Relaxed structures: YIn2Ga9N12

One point defect at a time was put into YIn2Ga9N12: N vacancy (site 12 of 12); Ga vacancy (site 4 of 9). The perfect cell has 24 atoms. Its lattice was held, and the atoms relaxed.

A neutral N vacancy (site 12 of 12) in YIn2Ga9N12 (P1), 24-atom cell, relaxed in PBE:
23
Lattice="0.8354 -6.2671 0 2.5778 2.0655 5.8031 -8.5394 0 0" pbc="T T T"
Ga -2.596 -2.072 0.948
N -3.896 -5.703 0.986
Ga -5.157 -4.129 0.962
N -1.311 -3.622 0.963
N -7.291 -1.542 0.998
Ga -0.014 0.018 0.971
N -6.871 -4.665 1.82
N -4.302 -2.567 1.817
N -1.734 -0.499 1.817
Ga -2.151 -5.237 1.876
Ga 0.406 -3.132 1.911
Ga -5.556 -1.043 1.903
Y -3.732 -3.294 3.851
N 0.094 -2.738 3.859
In -1.281 -1.048 3.861
N -5.883 -0.657 3.854
In 1.285 1.04 3.857
Ga -0.892 -4.205 4.871
Ga 1.719 -2.12 4.87
Ga -4.259 -0.026 4.884
N -5.579 -3.614 4.975
N -3.045 -1.536 4.96
N -0.465 0.575 4.96

A neutral Ga vacancy (site 4 of 9) in YIn2Ga9N12 (P1), 24-atom cell, spin-polarized, relaxed in PBE:
23
Lattice="0.8354 -6.2671 0 2.5778 2.0655 5.8031 -8.5394 0 0" pbc="T T T"
Ga -2.572 -2.057 0.911
N -1.334 -3.632 0.964
N -7.318 -1.528 0.977
Ga -0.065 -0.013 0.955
N -4.543 0.335 0.951
N -4.257 -2.435 1.759
Ga -2.129 -5.235 1.92
N 1.434 -4.732 1.896
Ga 0.378 -3.103 1.892
Ga -5.596 -1.05 1.867
N -1.729 -0.529 1.854
In 1.363 1.015 3.796
N -2.443 -4.838 3.858
Y -3.855 -3.069 3.866
N 0.083 -2.732 3.85
In -1.303 -1.053 3.917
N -5.833 -0.705 3.861
Ga -0.811 -4.224 4.829
Ga 1.683 -2.127 4.883
Ga -4.22 0 4.911
N -0.378 0.555 4.906
N 2.901 -3.642 4.982
N -3.018 -1.473 5.078
